Relaxed structures: HfZr2WF12

A uniaxial stress strained HfZr2WF12 along [1-100]. Positive strain is tensile. Indices refer to the conventional cell of the ordered crystal (R-3m). The atoms and the rest of the lattice relaxed, so that the only stress is the imposed one.

HfZr2WF12 (R-3m), -1.5% uniaxial strain along [1-100], relaxed in LDA:
{"group": "C2/m", "cell": {"a": 10.526, "b": 6.219, "c": 8.838, "beta": 114.46}, "sites": [["F", "4i", 0.1206, 0.5, 0.3717], ["F", "4i", 0.1312, 0, 0.8867], ["F", "8j", 0.1219, 0.254, 0.1124], ["F", "8j", 0.1248, 0.2546, 0.6281], ["Hf", "2d", 0, 0.5, 0.5], ["W", "2a", 0, 0, 0], ["Zr", "4i", 0.2451, 0.5, 0.2355]]}

HfZr2WF12 (R-3m), -0.75% uniaxial strain along [1-100], relaxed in LDA:
{"group": "C2/m", "cell": {"a": 10.605, "b": 6.196, "c": 8.782, "beta": 114.27}, "sites": [["F", "4i", 0.1207, 0.5, 0.3716], ["F", "4i", 0.1316, 0, 0.8875], ["F", "8j", 0.122, 0.2538, 0.1123], ["F", "8j", 0.1246, 0.2547, 0.6283], ["Hf", "2d", 0, 0.5, 0.5], ["W", "2a", 0, 0, 0], ["Zr", "4i", 0.2451, 0.5, 0.2353]]}

HfZr2WF12 (R-3m), +0.75% uniaxial strain along [1-100], relaxed in LDA:
{"group": "C2/m", "cell": {"a": 10.766, "b": 6.14, "c": 8.692, "beta": 113.9}, "sites": [["F", "4i", 0.1209, 0.5, 0.372], ["F", "4i", 0.1319, 0, 0.888], ["F", "8j", 0.1221, 0.2536, 0.1124], ["F", "8j", 0.1245, 0.2548, 0.6283], ["Hf", "2d", 0, 0.5, 0.5], ["W", "2a", 0, 0, 0], ["Zr", "4i", 0.2451, 0.5, 0.2352]]}

HfZr2WF12 (R-3m), +1.5% uniaxial strain along [1-100], relaxed in LDA:
{"group": "C2/m", "cell": {"a": 10.846, "b": 6.106, "c": 8.647, "beta": 113.57}, "sites": [["F", "4i", 0.1211, 0.5, 0.3719], ["F", "4i", 0.1322, 0, 0.8886], ["F", "8j", 0.1221, 0.2536, 0.1126], ["F", "8j", 0.1242, 0.2548, 0.6289], ["Hf", "2d", 0, 0.5, 0.5], ["W", "2a", 0, 0, 0], ["Zr", "4i", 0.2451, 0.5, 0.2351]]}

HfZr2WF12 (R-3m), +1.5% uniaxial strain along [1-100], other dimensions held, relaxed in LDA:
{"group": "C2/m", "cell": {"a": 10.846, "b": 6.169, "c": 8.754, "beta": 114.39}, "sites": [["F", "4i", 0.1198, 0.5, 0.3711], ["F", "4i", 0.1316, 0, 0.8874], ["F", "8j", 0.1222, 0.2534, 0.1125], ["F", "8j", 0.1244, 0.2552, 0.6288], ["Hf", "2d", 0, 0.5, 0.5], ["W", "2a", 0, 0, 0], ["Zr", "4i", 0.245, 0.5, 0.2347]]}
